Computed properties of WMo3Ni4 (P-6m2)

This crystal was modelled from WMo3Ru4 (P-6m2; itself made from MoRu by substitution) by replacing Ru by Ni.

How was it computed?
Structure relaxed by PBE in the program VASP. Relaxed separately: the machine-learned potential MACE-MPA-0.

Computing times, on virtual CPUs of a shared server
Method | k-points | One run
PBE (VASP) | 15×15×2 | 3.5 min on 1 CPU
MS2 (VASP) | 15×15×2 | 18 min on 6 CPUs
MACE-MPA-0 | n/a | under 1 s on 1 CPU
One run is the wall time to compute the 8-atom cell from scratch, at fixed geometry with those k-points, plus any analysis of its bands, orbitals and charges, which differs between methods.

A machine-learned potential finds that this structure, once disturbed, distorts and gains at least 135 meV per atom. The density of states is a broadened average over interpolated bands, and can be 20% or more from the value at the Fermi level itself. The properties listed below are for a state with no moment on Ni.

Where are the atoms?
data_WMo3Ni4
_symmetry_space_group_name_H-M 'P-6m2'
_symmetry_Int_Tables_number 187
_cell_length_a 2.696
_cell_length_b 2.696
_cell_length_c 17.201
_cell_angle_alpha 90
_cell_angle_beta 90
_cell_angle_gamma 120
loop_
_atom_site_label
_atom_site_fract_x
_atom_site_fract_y
_atom_site_fract_z
Mo1 0.6667 0.3333 0.2503
Mo2 0.6667 0.3333 0.5
Ni1 0.3333 0.6667 0.125
Ni2 0.3333 0.6667 0.3753
W1 0.6667 0.3333 0

What is known of its stability?
At 0 K, MACE-MPA-0 finds no imaginary vibration at the zone centre. In PBE it is unstable against its elements.

What does the calculation predict?
Property | Method and value
Formation energy (eV/atom) | PBE gives 0.147, MACE-MPA-0 gives 0.148
Volume per atom (Å³) | PBE gives 13.54, MACE-MPA-0 gives 13.34
Bulk modulus (GPa) | MACE-MPA-0 gives 272
Density of states at E_F (states/eV per atom) | PBE gives 1.01

It has no band gap in PBE, and the states at the Fermi level are mainly Ni d and Mo d.